Crystal record: MgLaPd2Al (P4/nmm)

The starting structure is a calculated one, made by putting other elements into a structure from the Materials Project or the Crystallography Open Database and relaxing it with the learned potential PET-OMat.

How was it computed?
The geometry is from r2SCAN (our DFT code, 500 eV cutoff) under symmetry constraints. Single-point runs followed with the hybrid HSE06 (our DFT code). Values from PBEsol (our DFT code) and the machine-learned potential SevenNet-0 follow a separate relaxation.

Computing times, on virtual CPUs of a shared AMD EPYC server
Method | k-points | One run
r2SCAN (our DFT code) | 8×8×3 | 54 s on 1 CPU
r2SCAN (VASP) | 8×8×3 | not given
PBEsol (our DFT code) | 8×8×3 | 26 s on 1 CPU
r2SCAN+rVV10 (our DFT code) | 8×8×3 | 38 s on 1 CPU
MVS (VASP) | 8×8×3 | not given
HSE06 (our DFT code) | 8×8×3 | 62 s on 6 CPUs
HISS (our DFT code) | 8×8×3 | 57 s on 6 CPUs
SevenNet-0 | n/a | under 1 s on 1 CPU
One run is the wall time to compute the 10-atom cell from scratch, at fixed geometry with those k-points, plus any analysis of its bands, orbitals and charges, which differs between methods.

HSE06 tends to make a metal's bands too wide and its moments too large, so a GGA is often nearer to measurement. The density of states is a broadened average over interpolated bands, and can be 20% or more from the value at the Fermi level itself.

Where are the atoms?
The crystal is tetragonal (P4/nmm). Its primitive cell in extended XYZ format, in Å:
10
Lattice="4.3188 0 0 0 4.3188 0 0 0 11.1162" pbc="T T T"
Mg 0 0 0
Mg 2.159 2.159 0
Al 2.159 0 6.824
Al 0 2.159 4.292
Pd 0 0 5.558
Pd 2.159 2.159 5.558
Pd 2.159 0 9.392
Pd 0 2.159 1.724
La 2.159 0 2.936
La 0 2.159 8.18

What is known of its stability?
At 0 K, PBEsol finds no imaginary vibration at the zone centre.

What does the calculation predict?
Property | r2SCAN | HSE06 | PBEsol | SevenNet-0
Formation energy (eV/atom) | −0.783 | n/a | −0.736 | −0.811
Volume per atom (Å³) | 20.73 | n/a | 20.19 | 20.69
Bulk modulus (GPa) | n/a | n/a | 83 | 74
Density of states at E_F (states/eV per atom) | 0.59 | 0.52 | 0.62 | n/a
Shear modulus (GPa) | n/a | n/a | 18 | 11
Debye temperature from elasticity (K) | n/a | n/a | 202 | 164
Highest phonon at Γ (cm⁻¹) | n/a | n/a | 312 | 286

It has no band gap in r2SCAN. It has none in HSE06 or HISS either.